Relaxed structures: Zr2TiSe6

Sheets with different numbers of (0001) layers were taken from layered Zr2TiSe6, stacked as in the bulk. Each sheet stands free in vacuum, and its atoms and in-plane lattice relaxed.

Zr2TiSe6 (P-31m), relaxed in rVV10 (our DFT code):
{"group": "P-31m", "cell": {"a": 6.494, "c": 6.131}, "sites": [["Se", "6k", 0, 0.3214, 0.7425], ["Ti", "1a", 0, 0, 0], ["Zr", "2c", "1/3", "2/3", 0]]}

Zr2TiSe6 (P-31m), relaxed in vdW-DF3-opt2 (Quantum ESPRESSO):
{"group": "P-31m", "cell": {"a": 6.383, "c": 6.073}, "sites": [["Se", "6k", 0, 0.3212, 0.7406], ["Ti", "1a", 0, 0, 0], ["Zr", "2c", "1/3", "2/3", 0]]}

A sheet of Zr2TiSe6 (P-31m), 1 layer, relaxed in HSE06+D3 (VASP):
9
Lattice="6.4168 0 0 -3.2084 5.5571 0 0 0 16.1582" pbc="T T F"
Se 2.054 0 6.532
Se -1.027 1.779 6.532
Se 2.181 3.778 6.532
Ti 0 0 8.079
Zr 3.208 1.852 8.079
Zr 0 3.705 8.079
Se 4.362 0 9.626
Se 1.027 1.779 9.626
Se -2.181 3.778 9.626

A sheet of Zr2TiSe6 (P-31m), 1 layer, relaxed in rVV10 (our DFT code):
9
Lattice="6.4941 0 0 -3.2471 5.6241 0 0 0 16.1582" pbc="T T F"
Se 2.085 0 6.501
Se -1.043 1.806 6.501
Se 2.204 3.818 6.501
Ti 0 0 8.079
Zr 3.247 1.875 8.079
Zr 0 3.749 8.079
Se 4.409 0 9.657
Se 1.043 1.806 9.657
Se -2.204 3.818 9.657

A sheet of Zr2TiSe6 (P-31m), 1 layer, relaxed in r2SCAN+D3(BJ) (our DFT code):
9
Lattice="6.4424 0 0 -3.2212 5.5793 0 0 0 16.1582" pbc="T T F"
Se 2.067 0 6.532
Se -1.033 1.79 6.532
Se 2.188 3.789 6.532
Ti 0 0 8.079
Zr 3.221 1.86 8.079
Zr 0 3.72 8.079
Se 4.376 0 9.627
Se 1.033 1.79 9.627
Se -2.188 3.789 9.627

A sheet of Zr2TiSe6 (P-31m), 1 layer, relaxed in vdW-DF3-opt2 (Quantum ESPRESSO):
9
Lattice="6.3869 0 0 -3.1935 5.5312 0 0 0 16.1582" pbc="T T F"
Se 2.05 0 6.507
Se -1.025 1.775 6.507
Se 2.169 3.756 6.507
Ti 0 0 8.079
Zr 3.193 1.844 8.079
Zr 0 3.687 8.079
Se 4.337 0 9.651
Se 1.025 1.775 9.651
Se -2.169 3.756 9.651

A sheet of Zr2TiSe6 (P-31m), 2 layers, relaxed in HSE06+D3 (VASP):
18
Lattice="6.411 0 0 -3.2055 5.5521 0 0 0 22.2906" pbc="T T F"
Se 2.049 0 6.444
Se -1.024 1.774 6.444
Se 2.181 3.778 6.444
Ti 0 0 8.007
Zr 3.205 1.851 7.986
Zr 0 3.701 7.986
Se 4.354 0 9.539
Se 1.028 1.781 9.539
Se -2.177 3.771 9.539
Se 2.057 0 12.752
Se -1.028 1.781 12.752
Se 2.177 3.771 12.752
Ti 0 0 14.283
Zr 3.205 1.851 14.304
Zr 0 3.701 14.304
Se 4.362 0 15.846
Se 1.024 1.774 15.846
Se -2.181 3.778 15.846

A sheet of Zr2TiSe6 (P-31m), 2 layers, relaxed in rVV10 (our DFT code):
18
Lattice="6.4934 0 0 -3.2467 5.6235 0 0 0 22.2906" pbc="T T F"
Se 2.072 0 6.493
Se -1.036 1.795 6.493
Se 2.21 3.829 6.493
Zr 3.247 1.874 8.043
Zr 0 3.749 8.043
Ti 0 0 8.131
Se 4.395 0 9.651
Se 1.049 1.817 9.651
Se -2.198 3.806 9.651
Se 2.098 0 12.64
Se -1.049 1.817 12.64
Se 2.198 3.806 12.64
Ti 0 0 14.159
Zr 3.247 1.874 14.247
Zr 0 3.749 14.247
Se 4.421 0 15.797
Se 1.036 1.795 15.797
Se -2.21 3.829 15.797

A sheet of Zr2TiSe6 (P-31m), 2 layers, relaxed in r2SCAN+D3(BJ) (our DFT code):
18
Lattice="6.4347 0 0 -3.2174 5.5726 0 0 0 22.2906" pbc="T T F"
Se 2.057 0 6.527
Se -1.029 1.781 6.527
Se 2.189 3.791 6.527
Ti 0 0 8.109
Zr 3.217 1.858 8.061
Zr 0 3.715 8.061
Se 4.362 0 9.624
Se 1.036 1.795 9.624
Se -2.181 3.778 9.624
Se 2.072 0 12.667
Se -1.036 1.795 12.667
Se 2.181 3.778 12.667
Ti 0 0 14.181
Zr 3.217 1.858 14.229
Zr 0 3.715 14.229
Se 4.378 0 15.763
Se 1.029 1.781 15.763
Se -2.189 3.791 15.763

A sheet of Zr2TiSe6 (P-31m), 2 layers, relaxed in vdW-DF3-opt2 (Quantum ESPRESSO):
18
Lattice="6.3836 0 0 -3.1918 5.5283 0 0 0 22.2906" pbc="T T F"
Se 2.039 0 6.523
Se -1.019 1.766 6.523
Se 2.172 3.763 6.523
Ti 0 0 8.139
Zr 3.192 1.843 8.077
Zr 0 3.686 8.077
Se 4.324 0 9.672
Se 1.03 1.784 9.672
Se -2.162 3.745 9.672
Se 2.06 0 12.619
Se -1.03 1.784 12.619
Se 2.162 3.745 12.619
Ti 0 0 14.151
Zr 3.192 1.843 14.213
Zr 0 3.686 14.213
Se 4.345 0 15.767
Se 1.019 1.766 15.767
Se -2.172 3.763 15.767
